Relaxed structures: BaSrHf2O6

Biaxial strain was applied to BaSrHf2O6 in the (110) plane. Positive strain is tensile. The atoms and the rest of the lattice relaxed, so that the only stress is the imposed one.

BaSrHf2O6 (P4/mmm), +0.5% biaxial strain in the (110) plane, relaxed in PBEsol (VASP):
{"group": "Cmmm", "cell": {"a": 5.814, "b": 5.863, "c": 8.29}, "sites": [["Ba", "2c", 0, 0.5, 0.5], ["Hf", "4k", 0, 0, 0.2466], ["O", "2a", 0, 0, 0], ["O", "2d", 0, 0, 0.5], ["O", "8m", 0.25, 0.25, 0.2434], ["Sr", "2b", 0, 0.5, 0]]}

BaSrHf2O6 (P4/mmm), +1% biaxial strain in the (110) plane, relaxed in PBEsol (VASP):
{"group": "Cmmm", "cell": {"a": 5.795, "b": 5.892, "c": 8.332}, "sites": [["Ba", "2c", 0, 0.5, 0.5], ["Hf", "4k", 0, 0, 0.2465], ["O", "2a", 0, 0, 0], ["O", "2d", 0, 0, 0.5], ["O", "8m", 0.25, 0.25, 0.2434], ["Sr", "2b", 0, 0.5, 0]]}

BaSrHf2O6 (P4/mmm), +1.5% biaxial strain in the (110) plane, other dimensions held, relaxed in PBEsol (VASP):
{"group": "Cmmm", "cell": {"a": 5.834, "b": 5.921, "c": 8.373}, "sites": [["Ba", "2c", 0, 0.5, 0.5], ["Hf", "4k", 0, 0, 0.2464], ["O", "2a", 0, 0, 0], ["O", "2d", 0, 0, 0.5], ["O", "8m", 0.25, 0.25, 0.2435], ["Sr", "2b", 0, 0.5, 0]]}
